Relaxed structures: InGaAsSb

Hydrostatic pressure was applied to InGaAsSb. The atoms and the lattice relaxed at each pressure.

InGaAsSb (P4/mmm), unstable to distortion according to a learned potential, relaxed in r2SCAN (VASP):
{"group": "P4/mmm", "cell": {"a": 4.025, "c": 5.837}, "sites": [["As", "1b", 0, 0, 0.5], ["Ga", "1a", 0, 0, 0], ["In", "1d", 0.5, 0.5, 0.5], ["Sb", "1c", 0.5, 0.5, 0]]}

InGaAsSb (P4/mmm), unstable to distortion according to a learned potential, relaxed in PBEsol (VASP):
{"group": "P4/mmm", "cell": {"a": 3.998, "c": 5.795}, "sites": [["As", "1b", 0, 0, 0.5], ["Ga", "1a", 0, 0, 0], ["In", "1d", 0.5, 0.5, 0.5], ["Sb", "1c", 0.5, 0.5, 0]]}

InGaAsSb (P4/mmm), unstable to distortion according to a learned potential, relaxed in BEEF-vdW (VASP):
{"group": "P4/mmm", "cell": {"a": 4.103, "c": 5.967}, "sites": [["As", "1b", 0, 0, 0.5], ["Ga", "1a", 0, 0, 0], ["In", "1d", 0.5, 0.5, 0.5], ["Sb", "1c", 0.5, 0.5, 0]]}

InGaAsSb (P4/mmm), unstable to distortion according to a learned potential, relaxed in LDA (GPAW):
{"group": "P4/mmm", "cell": {"a": 3.958, "c": 5.727}, "sites": [["As", "1b", 0, 0, 0.5], ["Ga", "1a", 0, 0, 0], ["In", "1d", 0.5, 0.5, 0.5], ["Sb", "1c", 0.5, 0.5, 0]]}

InGaAsSb (P4/mmm), unstable to distortion according to a learned potential, relaxed in r2SCAN+rVV10 (VASP):
{"group": "P4/mmm", "cell": {"a": 4.011, "c": 5.813}, "sites": [["As", "1b", 0, 0, 0.5], ["Ga", "1a", 0, 0, 0], ["In", "1d", 0.5, 0.5, 0.5], ["Sb", "1c", 0.5, 0.5, 0]]}

InGaAsSb (P4/mmm), unstable to distortion according to a learned potential, relaxed in HSE06 (VASP):
{"group": "P4/mmm", "cell": {"a": 3.986, "c": 5.911}, "sites": [["As", "1b", 0, 0, 0.5], ["Ga", "1a", 0, 0, 0], ["In", "1d", 0.5, 0.5, 0.5], ["Sb", "1c", 0.5, 0.5, 0]]}

InGaAsSb (P4/mmm), unstable to distortion according to a learned potential, relaxed in optB88-vdW (SIESTA):
{"group": "P4/mmm", "cell": {"a": 4.117, "c": 5.961}, "sites": [["As", "1b", 0, 0, 0.5], ["Ga", "1a", 0, 0, 0], ["In", "1d", 0.5, 0.5, 0.5], ["Sb", "1c", 0.5, 0.5, 0]]}

InGaAsSb (P4/mmm), at 0.5 GPa, relaxed in r2SCAN (VASP):
{"group": "P4/mmm", "cell": {"a": 4.015, "c": 5.821}, "sites": [["As", "1b", 0, 0, 0.5], ["Ga", "1a", 0, 0, 0], ["In", "1d", 0.5, 0.5, 0.5], ["Sb", "1c", 0.5, 0.5, 0]]}

InGaAsSb (P4/mmm), at 0.5 GPa, relaxed in PBEsol (VASP):
{"group": "P4/mmm", "cell": {"a": 3.989, "c": 5.779}, "sites": [["As", "1b", 0, 0, 0.5], ["Ga", "1a", 0, 0, 0], ["In", "1d", 0.5, 0.5, 0.5], ["Sb", "1c", 0.5, 0.5, 0]]}

InGaAsSb (P4/mmm), at 0.5 GPa, relaxed in BEEF-vdW (VASP):
{"group": "P4/mmm", "cell": {"a": 4.091, "c": 5.945}, "sites": [["As", "1b", 0, 0, 0.5], ["Ga", "1a", 0, 0, 0], ["In", "1d", 0.5, 0.5, 0.5], ["Sb", "1c", 0.5, 0.5, 0]]}

InGaAsSb (P4/mmm), at 0.5 GPa, relaxed in LDA (GPAW):
{"group": "P4/mmm", "cell": {"a": 3.95, "c": 5.712}, "sites": [["As", "1b", 0, 0, 0.5], ["Ga", "1a", 0, 0, 0], ["In", "1d", 0.5, 0.5, 0.5], ["Sb", "1c", 0.5, 0.5, 0]]}

InGaAsSb (P4/mmm), at 0.5 GPa, relaxed in r2SCAN+rVV10 (VASP):
{"group": "P4/mmm", "cell": {"a": 4.002, "c": 5.797}, "sites": [["As", "1b", 0, 0, 0.5], ["Ga", "1a", 0, 0, 0], ["In", "1d", 0.5, 0.5, 0.5], ["Sb", "1c", 0.5, 0.5, 0]]}

InGaAsSb (P4/mmm), at 0.5 GPa, relaxed in HSE06 (VASP):
{"group": "P4/mmm", "cell": {"a": 3.977, "c": 5.894}, "sites": [["As", "1b", 0, 0, 0.5], ["Ga", "1a", 0, 0, 0], ["In", "1d", 0.5, 0.5, 0.5], ["Sb", "1c", 0.5, 0.5, 0]]}

InGaAsSb (P4/mmm), at 0.5 GPa, relaxed in optB88-vdW (SIESTA):
{"group": "P4/mmm", "cell": {"a": 4.105, "c": 5.941}, "sites": [["As", "1b", 0, 0, 0.5], ["Ga", "1a", 0, 0, 0], ["In", "1d", 0.5, 0.5, 0.5], ["Sb", "1c", 0.5, 0.5, 0]]}

InGaAsSb (P4/mmm), at 1 GPa, relaxed in r2SCAN (VASP):
{"group": "P4/mmm", "cell": {"a": 4.006, "c": 5.806}, "sites": [["As", "1b", 0, 0, 0.5], ["Ga", "1a", 0, 0, 0], ["In", "1d", 0.5, 0.5, 0.5], ["Sb", "1c", 0.5, 0.5, 0]]}

InGaAsSb (P4/mmm), at 1 GPa, relaxed in PBEsol (VASP):
{"group": "P4/mmm", "cell": {"a": 3.979, "c": 5.763}, "sites": [["As", "1b", 0, 0, 0.5], ["Ga", "1a", 0, 0, 0], ["In", "1d", 0.5, 0.5, 0.5], ["Sb", "1c", 0.5, 0.5, 0]]}

InGaAsSb (P4/mmm), at 1 GPa, relaxed in BEEF-vdW (VASP):
{"group": "P4/mmm", "cell": {"a": 4.078, "c": 5.924}, "sites": [["As", "1b", 0, 0, 0.5], ["Ga", "1a", 0, 0, 0], ["In", "1d", 0.5, 0.5, 0.5], ["Sb", "1c", 0.5, 0.5, 0]]}

InGaAsSb (P4/mmm), at 1 GPa, relaxed in LDA (GPAW):
{"group": "P4/mmm", "cell": {"a": 3.941, "c": 5.699}, "sites": [["As", "1b", 0, 0, 0.5], ["Ga", "1a", 0, 0, 0], ["In", "1d", 0.5, 0.5, 0.5], ["Sb", "1c", 0.5, 0.5, 0]]}

InGaAsSb (P4/mmm), at 1 GPa, relaxed in r2SCAN+rVV10 (VASP):
{"group": "P4/mmm", "cell": {"a": 3.993, "c": 5.782}, "sites": [["As", "1b", 0, 0, 0.5], ["Ga", "1a", 0, 0, 0], ["In", "1d", 0.5, 0.5, 0.5], ["Sb", "1c", 0.5, 0.5, 0]]}

InGaAsSb (P4/mmm), at 1 GPa, relaxed in HSE06 (VASP):
{"group": "P4/mmm", "cell": {"a": 3.968, "c": 5.878}, "sites": [["As", "1b", 0, 0, 0.5], ["Ga", "1a", 0, 0, 0], ["In", "1d", 0.5, 0.5, 0.5], ["Sb", "1c", 0.5, 0.5, 0]]}

InGaAsSb (P4/mmm), at 1 GPa, relaxed in optB88-vdW (SIESTA):
{"group": "P4/mmm", "cell": {"a": 4.093, "c": 5.922}, "sites": [["As", "1b", 0, 0, 0.5], ["Ga", "1a", 0, 0, 0], ["In", "1d", 0.5, 0.5, 0.5], ["Sb", "1c", 0.5, 0.5, 0]]}

InGaAsSb (P4/mmm), at 1.5 GPa, relaxed in r2SCAN (VASP):
{"group": "P4/mmm", "cell": {"a": 3.997, "c": 5.791}, "sites": [["As", "1b", 0, 0, 0.5], ["Ga", "1a", 0, 0, 0], ["In", "1d", 0.5, 0.5, 0.5], ["Sb", "1c", 0.5, 0.5, 0]]}

InGaAsSb (P4/mmm), at 1.5 GPa, relaxed in PBEsol (VASP):
{"group": "P4/mmm", "cell": {"a": 3.971, "c": 5.748}, "sites": [["As", "1b", 0, 0, 0.5], ["Ga", "1a", 0, 0, 0], ["In", "1d", 0.5, 0.5, 0.5], ["Sb", "1c", 0.5, 0.5, 0]]}

InGaAsSb (P4/mmm), at 1.5 GPa, relaxed in BEEF-vdW (VASP):
{"group": "P4/mmm", "cell": {"a": 4.067, "c": 5.904}, "sites": [["As", "1b", 0, 0, 0.5], ["Ga", "1a", 0, 0, 0], ["In", "1d", 0.5, 0.5, 0.5], ["Sb", "1c", 0.5, 0.5, 0]]}

InGaAsSb (P4/mmm), at 1.5 GPa, relaxed in LDA (GPAW):
{"group": "P4/mmm", "cell": {"a": 3.933, "c": 5.686}, "sites": [["As", "1b", 0, 0, 0.5], ["Ga", "1a", 0, 0, 0], ["In", "1d", 0.5, 0.5, 0.5], ["Sb", "1c", 0.5, 0.5, 0]]}

InGaAsSb (P4/mmm), at 1.5 GPa, relaxed in r2SCAN+rVV10 (VASP):
{"group": "P4/mmm", "cell": {"a": 3.985, "c": 5.767}, "sites": [["As", "1b", 0, 0, 0.5], ["Ga", "1a", 0, 0, 0], ["In", "1d", 0.5, 0.5, 0.5], ["Sb", "1c", 0.5, 0.5, 0]]}

InGaAsSb (P4/mmm), at 1.5 GPa, relaxed in HSE06 (VASP):
{"group": "P4/mmm", "cell": {"a": 3.96, "c": 5.862}, "sites": [["As", "1b", 0, 0, 0.5], ["Ga", "1a", 0, 0, 0], ["In", "1d", 0.5, 0.5, 0.5], ["Sb", "1c", 0.5, 0.5, 0]]}

InGaAsSb (P4/mmm), at 1.5 GPa, relaxed in optB88-vdW (SIESTA):
{"group": "P4/mmm", "cell": {"a": 4.082, "c": 5.905}, "sites": [["As", "1b", 0, 0, 0.5], ["Ga", "1a", 0, 0, 0], ["In", "1d", 0.5, 0.5, 0.5], ["Sb", "1c", 0.5, 0.5, 0]]}
